Relaxed structures: CoNiCuSn2

Biaxial strain was applied to CoNiCuSn2 in the (11-20) plane. Positive strain is tensile. Indices refer to the conventional cell of the ordered crystal (P3m1). The atoms and the rest of the lattice relaxed, so that the only stress is the imposed one.

CoNiCuSn2 (P3m1), relaxed in optB86b-vdW (VASP):
{"group": "P3m1", "cell": {"a": 4.19, "c": 5.172}, "sites": [["Co", "1b", "1/3", "2/3", 0.343], ["Cu", "1b", "1/3", "2/3", 0.8433], ["Ni", "1c", "2/3", "1/3", 0.0738], ["Sn", "1a", 0, 0, 0.1557], ["Sn", "1c", "2/3", "1/3", 0.5842]]}

CoNiCuSn2 (P3m1), relaxed in r2SCAN+rVV10 (our DFT code):
{"group": "P3m1", "cell": {"a": 4.16, "c": 5.127}, "sites": [["Co", "1b", "1/3", "2/3", 0.3429], ["Cu", "1b", "1/3", "2/3", 0.8444], ["Ni", "1c", "2/3", "1/3", 0.0735], ["Sn", "1a", 0, 0, 0.1556], ["Sn", "1c", "2/3", "1/3", 0.5836]]}

CoNiCuSn2 (P3m1), relaxed in r2SCAN-L (VASP):
{"group": "P3m1", "cell": {"a": 4.199, "c": 5.184}, "sites": [["Co", "1b", "1/3", "2/3", 0.343], ["Cu", "1b", "1/3", "2/3", 0.8436], ["Ni", "1c", "2/3", "1/3", 0.073], ["Sn", "1a", 0, 0, 0.1572], ["Sn", "1c", "2/3", "1/3", 0.5833]]}

CoNiCuSn2 (P3m1), relaxed in HISS (our DFT code):
{"group": "P3m1", "cell": {"a": 4.13, "c": 5.157}, "sites": [["Co", "1b", "1/3", "2/3", 0.3437], ["Cu", "1b", "1/3", "2/3", 0.8444], ["Ni", "1c", "2/3", "1/3", 0.0698], ["Sn", "1a", 0, 0, 0.164], ["Sn", "1c", "2/3", "1/3", 0.5781]]}

CoNiCuSn2 (P3m1), relaxed in vdW-DF-cx (SIESTA):
{"group": "P3m1", "cell": {"a": 4.201, "c": 5.162}, "sites": [["Co", "1b", "1/3", "2/3", 0.342], ["Cu", "1b", "1/3", "2/3", 0.845], ["Ni", "1c", "2/3", "1/3", 0.0766], ["Sn", "1a", 0, 0, 0.1508], ["Sn", "1c", "2/3", "1/3", 0.5856]]}

CoNiCuSn2 (P3m1), -2% biaxial strain in the (11-20) plane, relaxed in r2SCAN (our DFT code):
{"group": "Cm", "cell": {"a": 7.088, "b": 4.245, "c": 5.045, "beta": 90.0}, "sites": [["Co", "2a", 0.335, 0, 0.343], ["Cu", "2a", 0.331, 0, 0.8438], ["Ni", "2a", 0.1634, 0.5, 0.0751], ["Sn", "2a", 0.0008, 0, 0.1544], ["Sn", "2a", 0.1698, 0.5, 0.5837]]}

CoNiCuSn2 (P3m1), -2% biaxial strain in the (11-20) plane, relaxed in PBEsol (our DFT code):
{"group": "Cm", "cell": {"a": 7.061, "b": 4.232, "c": 5.02, "beta": 90.0}, "sites": [["Co", "2a", 0.335, 0, 0.3429], ["Cu", "2a", 0.331, 0, 0.8437], ["Ni", "2a", 0.1631, 0.5, 0.0764], ["Sn", "2a", 0.0008, 0, 0.1524], ["Sn", "2a", 0.1701, 0.5, 0.5846]]}

CoNiCuSn2 (P3m1), -2% biaxial strain in the (11-20) plane, relaxed in HISS (our DFT code):
{"group": "Cm", "cell": {"a": 7.01, "b": 4.198, "c": 5.054, "beta": 90.0}, "sites": [["Co", "2a", 0.335, 0, 0.3437], ["Cu", "2a", 0.3306, 0, 0.8443], ["Ni", "2a", 0.1641, 0.5, 0.0712], ["Sn", "2a", 0.0011, 0, 0.1623], ["Sn", "2a", 0.1693, 0.5, 0.5785]]}

CoNiCuSn2 (P3m1), -2% biaxial strain in the (11-20) plane, relaxed in vdW-DF-cx (SIESTA):
{"group": "Cm", "cell": {"a": 7.13, "b": 4.275, "c": 5.059, "beta": 90.0}, "sites": [["Co", "2a", 0.3349, 0, 0.3425], ["Cu", "2a", 0.3313, 0, 0.844], ["Ni", "2a", 0.1627, 0.5, 0.0783], ["Sn", "2a", 0.0005, 0, 0.1493], ["Sn", "2a", 0.1706, 0.5, 0.5858]]}

CoNiCuSn2 (P3m1), -1% biaxial strain in the (11-20) plane, relaxed in r2SCAN (our DFT code):
{"group": "Cm", "cell": {"a": 7.16, "b": 4.21, "c": 5.096, "beta": 90.0}, "sites": [["Co", "2a", 0.3342, 0, 0.3427], ["Cu", "2a", 0.3321, 0, 0.8441], ["Ni", "2a", 0.165, 0.5, 0.0743], ["Sn", "2a", 0.0004, 0, 0.1553], ["Sn", "2a", 0.1682, 0.5, 0.5835]]}

CoNiCuSn2 (P3m1), -1% biaxial strain in the (11-20) plane, relaxed in PBEsol (our DFT code):
{"group": "Cm", "cell": {"a": 7.133, "b": 4.196, "c": 5.071, "beta": 90.0}, "sites": [["Co", "2a", 0.3342, 0, 0.3426], ["Cu", "2a", 0.3321, 0, 0.844], ["Ni", "2a", 0.1649, 0.5, 0.0756], ["Sn", "2a", 0.0004, 0, 0.1533], ["Sn", "2a", 0.1683, 0.5, 0.5845]]}

CoNiCuSn2 (P3m1), -1% biaxial strain in the (11-20) plane, relaxed in HISS (our DFT code):
{"group": "Cm", "cell": {"a": 7.082, "b": 4.164, "c": 5.105, "beta": 90.0}, "sites": [["Co", "2a", 0.3342, 0, 0.3437], ["Cu", "2a", 0.3319, 0, 0.8444], ["Ni", "2a", 0.1654, 0.5, 0.0705], ["Sn", "2a", 0.0006, 0, 0.1632], ["Sn", "2a", 0.1679, 0.5, 0.5783]]}

CoNiCuSn2 (P3m1), -1% biaxial strain in the (11-20) plane, relaxed in vdW-DF-cx (SIESTA):
{"group": "Cm", "cell": {"a": 7.203, "b": 4.238, "c": 5.11, "beta": 90.0}, "sites": [["Co", "2a", 0.3341, 0, 0.3424], ["Cu", "2a", 0.3322, 0, 0.8443], ["Ni", "2a", 0.1647, 0.5, 0.0775], ["Sn", "2a", 0.0003, 0, 0.15], ["Sn", "2a", 0.1686, 0.5, 0.5857]]}

CoNiCuSn2 (P3m1), +1% biaxial strain in the (11-20) plane, relaxed in r2SCAN (our DFT code):
{"group": "Cm", "cell": {"a": 7.305, "b": 4.14, "c": 5.199, "beta": 90.0}, "sites": [["Co", "2a", 0.1677, 0.5, 0.6576], ["Cu", "2a", 0.1654, 0.5, 0.1557], ["Ni", "2a", 0.3317, 0, 0.9273], ["Sn", "2a", 0.0004, 0, 0.843], ["Sn", "2a", 0.3348, 0, 0.4165]]}

CoNiCuSn2 (P3m1), +1% biaxial strain in the (11-20) plane, relaxed in PBEsol (our DFT code):
{"group": "Cm", "cell": {"a": 7.277, "b": 4.123, "c": 5.174, "beta": 90.0}, "sites": [["Co", "2a", 0.1677, 0.5, 0.6577], ["Cu", "2a", 0.1654, 0.5, 0.1558], ["Ni", "2a", 0.3315, 0, 0.9261], ["Sn", "2a", 0.0004, 0, 0.8449], ["Sn", "2a", 0.3349, 0, 0.4155]]}

CoNiCuSn2 (P3m1), +1% biaxial strain in the (11-20) plane, relaxed in vdW-DF-cx (SIESTA):
{"group": "Cm", "cell": {"a": 7.348, "b": 4.165, "c": 5.214, "beta": 90.0}, "sites": [["Co", "2a", 0.1675, 0.5, 0.6581], ["Cu", "2a", 0.1658, 0.5, 0.1553], ["Ni", "2a", 0.3313, 0, 0.9241], ["Sn", "2a", 0.0002, 0, 0.8483], ["Sn", "2a", 0.3352, 0, 0.4142]]}

CoNiCuSn2 (P3m1), +2% biaxial strain in the (11-20) plane, relaxed in r2SCAN (our DFT code):
{"group": "Cm", "cell": {"a": 7.377, "b": 4.104, "c": 5.251, "beta": 90.0}, "sites": [["Co", "2a", 0.1689, 0.5, 0.6576], ["Cu", "2a", 0.1641, 0.5, 0.1557], ["Ni", "2a", 0.33, 0, 0.9282], ["Sn", "2a", 0.0009, 0, 0.8422], ["Sn", "2a", 0.3361, 0, 0.4163]]}

CoNiCuSn2 (P3m1), +2% biaxial strain in the (11-20) plane, relaxed in PBEsol (our DFT code):
{"group": "Cm", "cell": {"a": 7.35, "b": 4.086, "c": 5.225, "beta": 90.0}, "sites": [["Co", "2a", 0.169, 0.5, 0.6578], ["Cu", "2a", 0.164, 0.5, 0.1557], ["Ni", "2a", 0.3297, 0, 0.9272], ["Sn", "2a", 0.0009, 0, 0.844], ["Sn", "2a", 0.3364, 0, 0.4154]]}

CoNiCuSn2 (P3m1), +2% biaxial strain in the (11-20) plane, relaxed in optB86b-vdW (VASP):
{"group": "Cm", "cell": {"a": 7.402, "b": 4.114, "c": 5.276, "beta": 90.0}, "sites": [["Co", "2a", 0.1692, 0.5, 0.657], ["Cu", "2a", 0.1638, 0.5, 0.1567], ["Ni", "2a", 0.3297, 0, 0.9284], ["Sn", "2a", 0.0009, 0, 0.8424], ["Sn", "2a", 0.3364, 0, 0.4155]]}

CoNiCuSn2 (P3m1), +2% biaxial strain in the (11-20) plane, relaxed in r2SCAN+rVV10 (our DFT code):
{"group": "Cm", "cell": {"a": 7.349, "b": 4.088, "c": 5.229, "beta": 90.0}, "sites": [["Co", "2a", 0.1689, 0.5, 0.6572], ["Cu", "2a", 0.164, 0.5, 0.1556], ["Ni", "2a", 0.3299, 0, 0.9283], ["Sn", "2a", 0.0009, 0, 0.8427], ["Sn", "2a", 0.3363, 0, 0.4162]]}

CoNiCuSn2 (P3m1), +2% biaxial strain in the (11-20) plane, relaxed in r2SCAN-L (VASP):
{"group": "Cm", "cell": {"a": 7.418, "b": 4.126, "c": 5.288, "beta": 90.0}, "sites": [["Co", "2a", 0.1692, 0.5, 0.6569], ["Cu", "2a", 0.1639, 0.5, 0.1563], ["Ni", "2a", 0.3298, 0, 0.9288], ["Sn", "2a", 0.0009, 0, 0.8414], ["Sn", "2a", 0.3362, 0, 0.4165]]}

CoNiCuSn2 (P3m1), +2% biaxial strain in the (11-20) plane, relaxed in HSE06 (our DFT code):
{"group": "Cm", "cell": {"a": 7.346, "b": 4.09, "c": 5.278, "beta": 90.0}, "sites": [["Co", "2a", 0.1689, 0.5, 0.6571], ["Cu", "2a", 0.1638, 0.5, 0.1563], ["Ni", "2a", 0.3306, 0, 0.9302], ["Sn", "2a", 0.0011, 0, 0.8364], ["Sn", "2a", 0.3356, 0, 0.42]]}

CoNiCuSn2 (P3m1), +2% biaxial strain in the (11-20) plane, relaxed in HISS (our DFT code):
{"group": "Cm", "cell": {"a": 7.297, "b": 4.063, "c": 5.26, "beta": 90.0}, "sites": [["Co", "2a", 0.1688, 0.5, 0.6561], ["Cu", "2a", 0.1636, 0.5, 0.1559], ["Ni", "2a", 0.3309, 0, 0.9316], ["Sn", "2a", 0.0012, 0, 0.8344], ["Sn", "2a", 0.3356, 0, 0.4219]]}

CoNiCuSn2 (P3m1), +2% biaxial strain in the (11-20) plane, relaxed in vdW-DF-cx (SIESTA):
{"group": "Cm", "cell": {"a": 7.421, "b": 4.125, "c": 5.265, "beta": 90.0}, "sites": [["Co", "2a", 0.169, 0.5, 0.6586], ["Cu", "2a", 0.1642, 0.5, 0.1547], ["Ni", "2a", 0.3293, 0, 0.9252], ["Sn", "2a", 0.0006, 0, 0.8471], ["Sn", "2a", 0.3369, 0, 0.4144]]}

CoNiCuSn2 (P3m1), +2% biaxial strain in the (11-20) plane, other dimensions held, relaxed in r2SCAN (our DFT code):
{"group": "Cm", "cell": {"a": 7.377, "b": 4.176, "c": 5.251, "beta": 90.0}, "sites": [["Co", "2a", 0.1678, 0.5, 0.6587], ["Cu", "2a", 0.1654, 0.5, 0.1557], ["Ni", "2a", 0.3316, 0, 0.9268], ["Sn", "2a", 0.0005, 0, 0.8422], ["Sn", "2a", 0.3346, 0, 0.4165]]}

CoNiCuSn2 (P3m1), +2% biaxial strain in the (11-20) plane, other dimensions held, relaxed in PBEsol (our DFT code):
{"group": "Cm", "cell": {"a": 7.35, "b": 4.16, "c": 5.225, "beta": 90.0}, "sites": [["Co", "2a", 0.1679, 0.5, 0.659], ["Cu", "2a", 0.1654, 0.5, 0.1557], ["Ni", "2a", 0.3315, 0, 0.9256], ["Sn", "2a", 0.0005, 0, 0.8442], ["Sn", "2a", 0.3348, 0, 0.4155]]}

CoNiCuSn2 (P3m1), +2% biaxial strain in the (11-20) plane, other dimensions held, relaxed in HISS (our DFT code):
{"group": "Cm", "cell": {"a": 7.297, "b": 4.13, "c": 5.26, "beta": 90.0}, "sites": [["Co", "2a", 0.1678, 0.5, 0.6569], ["Cu", "2a", 0.1651, 0.5, 0.1556], ["Ni", "2a", 0.332, 0, 0.9305], ["Sn", "2a", 0.0007, 0, 0.8343], ["Sn", "2a", 0.3344, 0, 0.4226]]}

CoNiCuSn2 (P3m1), +2% biaxial strain in the (11-20) plane, other dimensions held, relaxed in vdW-DF-cx (SIESTA):
{"group": "Cm", "cell": {"a": 7.421, "b": 4.201, "c": 5.265, "beta": 90.0}, "sites": [["Co", "2a", 0.168, 0.5, 0.6596], ["Cu", "2a", 0.1651, 0.5, 0.1546], ["Ni", "2a", 0.3314, 0, 0.9236], ["Sn", "2a", 0.0004, 0, 0.8477], ["Sn", "2a", 0.3351, 0, 0.4145]]}
